Hexagonal Ho2Mn12GaGe11 from first principles

The starting structure is Materials Project mp-1224458.

VASP relaxed the atoms and the lattice in PBE, with PBE PAW potentials (Mn_pv, Ga_d, Ge_d, Ho_3), a 520 eV cutoff, Gaussian smearing of 0.1 eV and 6×6×2 k-points along the computed cell's own vectors. The spins are collinear and spin–orbit coupling is left out, so no moment has an orbital part. An atom's moment is the part within a sphere round it, so the atoms' moments needn't add up to the cell's. In a test, such moments on V to Ni lay typically 0.2 to 0.4 μB from measured ordered moments. In a test, a search of spin orders like the one below ended with antiparallel spins for three in four known antiferromagnets, and with parallel ones for seven in eight ferromagnets.

Computing times, on virtual CPUs of a shared Intel Xeon server
Method | k-points | Work | Runs | Total CPU time
PBE (VASP) | 6×6×2 | 1 cell of 26 atoms, relaxed | 4 | 9.7 h
A total includes any relaxation, mostly from another method's geometry, and further runs for band edges, spin states, other properties or references, whose cells and meshes can differ.

The 4f electrons of Ho are frozen in the core, as in Ho³⁺, so no computed moment includes theirs. By Hund's rules the free ion has 10 μB, from spin and orbit together, and a crystal's field can lower that. The PBE formation energy is against the pure elements, each relaxed by the same method, and has no fitted corrections. In a test on known compounds, such values lay typically 0.05 eV per atom from measured enthalpies, and over 0.18 in one case of ten. It doesn't show whether the crystal is stable against other compounds.

Property | Method and value
Net spin moment of the 26-atom cell, without the 4f electrons of Ho | PBE gives 23.01 μB
Formation energy | PBE gives −0.297 eV/atom
Volume | PBE gives 14.51 Å³ per atom

In PBE the state given has parallel spins, and no gap or one of under 0.1 eV. Its spins started with sizes of 4 μB on Mn. The crystal was first relaxed from a start with parallel spins, and two other patterns of signs were then tried at that geometry. The first state is the one given. The nearest other had antiparallel spins that don't cancel, with a net moment of 10.95 μB for this cell, and lay 23 meV per atom of Mn above it. An order that wasn't tried may lie lower. The relaxation kept the symmetry of the atoms and their starting spins. Any distortions of under 0.02 Å were then averaged out.

The crystal is hexagonal, P6mm (No. 183), with a = 5.173 Å, c = 16.283 Å. These and the sites are of the conventional cell, and the computed one has 26 atoms.

Element | Site | Position | Spin moment in PBE, without the 4f electrons of Ho (μB)
Mn | 3c | 0, 1/2, 0.1239 | 2.02
Mn | 3c | 0, 1/2, 0.6255 | 2.09
Mn | 3c | 0, 1/2, 0.3750 | 2.10
Mn | 3c | 0, 1/2, 0.8746 | 2.07
Ga | 1a | 0, 0, 0.1735 | −0.09
Ge | 2b | 1/3, 2/3, 0.5001 | −0.11
Ge | 2b | 1/3, 2/3, 0.9999 | −0.11
Ge | 2b | 1/3, 2/3, 0.2483 | −0.11
Ge | 2b | 1/3, 2/3, 0.7501 | −0.11
Ge | 1a | 0, 0, 0.6725 | −0.10
Ge | 1a | 0, 0, 0.3294 | −0.10
Ge | 1a | 0, 0, 0.8288 | −0.10
Ho | 1a | 0, 0, 0.0012 | −0.31
Ho | 1a | 0, 0, 0.5008 | −0.31